Crystal record: Bi4O3S3 (P2/m)

Bi4O3S3 was derived from Y4O3S3 (P2/m; itself made from La2O3 by substitution) by replacing Y by Bi.

Structure relaxed by r2SCAN in our DFT code. Also run on that structure: the hybrid HSE06 (VASP). Relaxed separately: PBEsol (VASP) and the machine-learned potential SevenNet-l3i5.

Computing times, on virtual CPUs of a shared Intel Xeon (Granite Rapids) server
Method | k-points | One run
r2SCAN (our DFT code) | 4×7×3 | 1.8 min on 1 CPU
r2SCAN (VASP) | 4×7×3 | not given
PBEsol (VASP) | 4×7×3 | not given
SCAN (VASP) | 4×7×3 | not given
HSE06 (VASP) | 2×4×2 | not given
SevenNet-l3i5 | n/a | under 1 s on 1 CPU
One run is the wall time to compute the 10-atom cell from scratch, at fixed geometry with those k-points, plus any analysis of its bands, orbitals and charges, which differs between methods.

A machine-learned potential finds that this structure, once disturbed, distorts and gains at least 177 meV per atom. Spin-orbit coupling is left out of the properties listed below, though the crystal holds Bi. The formation energy's elemental references include the S8 molecule.

The crystal is monoclinic (P2/m). Its primitive cell in POSCAR format:
Bi4O3S3
1.0
6.8134 0 0.6326
0 3.7008 0
0.6891 0 8.3127
O S Bi
3 3 4
Direct
0.6534 0.5 0.8185
0.3466 0.5 0.1815
0 0.5 0.5
0.351 0 0.6529
0 0 0
0.649 0 0.3471
0.3034 0.5 0.8848
0.7868 0 0.6504
0.2132 0 0.3496
0.6966 0.5 0.1152

At 0 K, SevenNet-l3i5 finds it unstable, with imaginary vibration at the zone centre (down to 191i cm⁻¹).

Method | Band gap (eV) | Formation energy (eV/atom) | Volume per atom (Å³) | Harmonic-mean electron mass (m_e)
r2SCAN | 0.78 | −0.585 | 20.80 | 0.286
HSE06 | 1.16 | n/a | n/a | n/a
PBEsol | 0.33 | −0.614 | 20.21 | 0.236
SevenNet-l3i5 | n/a | −0.572 | 20.85 | n/a

In r2SCAN the gap is nearly direct; the valence edge is mainly S p; the conduction edge is mainly Bi p.